RuPd3Ge2Si2 (P4mm)

This crystal was modelled from PtNi3Ge2Si2 (Pmm2; itself made from NiSi by substitution) by replacing Ni by Pd, then replacing Pt by Ru.

Method
The geometry is from PBEsol (GPAW, 650 eV cutoff) under symmetry constraints. Single-point runs followed with r2SCAN (VASP) and MGGAC (VASP). Values from the machine-learned potential PET-OMat-S follow a separate relaxation.

Computing times, on virtual CPUs of a shared Intel Xeon server
Method | k-points | One run
PBEsol (GPAW) | 12×12×4 | 4.3 min on 8 CPUs
r2SCAN (VASP) | 12×12×4 | not given
MGGAC (VASP) | 12×12×4 | not given
PET-OMat-S | n/a | under 1 s on 1 CPU
One run is the wall time to compute the 8-atom cell from scratch, at fixed geometry with those k-points, plus any analysis of its bands, orbitals and charges, which differs between methods.

MGGAC is a meta-GGA whose exchange comes from a model hole and depends on the kinetic energy density alone. The density of states is a broadened average over interpolated bands, and can be 20% or more from the value at the Fermi level itself. The spins were started parallel, and another order may lie lower.

Structure
{"space_group": "P4mm (No. 99)", "abc_angstrom": [3.343, 3.343, 10.304], "angles": [90, 90, 90], "sites": [["Si", "1a", 0, 0, 0.9237], ["Si", "1b", 0.5, 0.5, 0.0737], ["Pd", "1a", 0, 0, 0.6694], ["Pd", "1a", 0, 0, 0.1633], ["Pd", "1b", 0.5, 0.5, 0.3235], ["Ge", "1b", 0.5, 0.5, 0.5865], ["Ge", "1a", 0, 0, 0.4176], ["Ru", "1b", 0.5, 0.5, 0.8422]]}

Properties
Formation energy (eV/atom): PBEsol gives −0.487, PET-OMat-S gives −0.409
Spin moment per atom (μB): PBEsol gives 0.06, r2SCAN gives 0.07, MGGAC gives 0.07
Volume per atom (Å³): PBEsol gives 14.39, PET-OMat-S gives 14.89
Density of states at E_F (states/eV per atom): PBEsol gives 0.25, r2SCAN gives 0.18, MGGAC gives 0.18

It has no band gap in PBEsol.

Stability
At 0 K, PET-OMat-S finds almost no stiffness against one strain.